Relaxed structures: CsMgCl3

In CsMgCl3, every Cl atom was replaced by Br or I. Each began in the structure of CsMgCl3, and the atoms and the lattice relaxed within its symmetry.

CsMgCl3 (P63/mmc), relaxed in r2SCAN (VASP):
{"group": "P6_3/mmc", "cell": {"a": 7.289, "c": 6.162}, "sites": [["Cl", "6h", 0.1555, 0.311, 0.75], ["Cs", "2c", "1/3", "2/3", 0.25], ["Mg", "2a", 0, 0, 0]]}

CsMgCl3 (P63/mmc), relaxed in LDA (SIESTA):
{"group": "P6_3/mmc", "cell": {"a": 6.904, "c": 6.029}, "sites": [["Cl", "6h", 0.1642, 0.3284, 0.75], ["Cs", "2c", "1/3", "2/3", 0.25], ["Mg", "2a", 0, 0, 0]]}

CsMgBr3 (P63/mmc), relaxed in r2SCAN (VASP):
{"group": "P6_3/mmc", "cell": {"a": 7.67, "c": 6.51}, "sites": [["Br", "6h", 0.1594, 0.3187, 0.75], ["Cs", "2c", "1/3", "2/3", 0.25], ["Mg", "2a", 0, 0, 0]]}

CsMgBr3 (P63/mmc), relaxed in LDA (SIESTA):
{"group": "P6_3/mmc", "cell": {"a": 7.272, "c": 6.322}, "sites": [["Br", "6h", 0.1678, 0.3356, 0.75], ["Cs", "2c", "1/3", "2/3", 0.25], ["Mg", "2a", 0, 0, 0]]}

CsMgI3 (P63/mmc), relaxed in r2SCAN (VASP):
{"group": "P6_3/mmc", "cell": {"a": 8.298, "c": 7.039}, "sites": [["Cs", "2c", "1/3", "2/3", 0.25], ["I", "6h", 0.1625, 0.3251, 0.75], ["Mg", "2a", 0, 0, 0]]}

CsMgI3 (P63/mmc), relaxed in PBEsol (VASP):
{"group": "P6_3/mmc", "cell": {"a": 8.132, "c": 6.944}, "sites": [["Cs", "2c", "1/3", "2/3", 0.25], ["I", "6h", 0.1651, 0.3303, 0.75], ["Mg", "2a", 0, 0, 0]]}

CsMgI3 (P63/mmc), relaxed in LDA (SIESTA):
{"group": "P6_3/mmc", "cell": {"a": 7.877, "c": 6.749}, "sites": [["Cs", "2c", "1/3", "2/3", 0.25], ["I", "6h", 0.1704, 0.3409, 0.75], ["Mg", "2a", 0, 0, 0]]}

CsMgBr3 (P63/mmc), held on the lattice of CsMgCl3, relaxed in r2SCAN (VASP):
{"group": "P6_3/mmc", "cell": {"a": 7.289, "c": 6.162}, "sites": [["Br", "6h", 0.1671, 0.3341, 0.75], ["Cs", "2c", "1/3", "2/3", 0.25], ["Mg", "2a", 0, 0, 0]]}

CsMgBr3 (P63/mmc), held on the lattice of CsMgCl3, relaxed in PBEsol (VASP):
{"group": "P6_3/mmc", "cell": {"a": 7.199, "c": 6.141}, "sites": [["Br", "6h", 0.169, 0.338, 0.75], ["Cs", "2c", "1/3", "2/3", 0.25], ["Mg", "2a", 0, 0, 0]]}

CsMgBr3 (P63/mmc), held on the lattice of CsMgCl3, relaxed in LDA (SIESTA):
{"group": "P6_3/mmc", "cell": {"a": 6.904, "c": 6.029}, "sites": [["Br", "6h", 0.1737, 0.3474, 0.75], ["Cs", "2c", "1/3", "2/3", 0.25], ["Mg", "2a", 0, 0, 0]]}
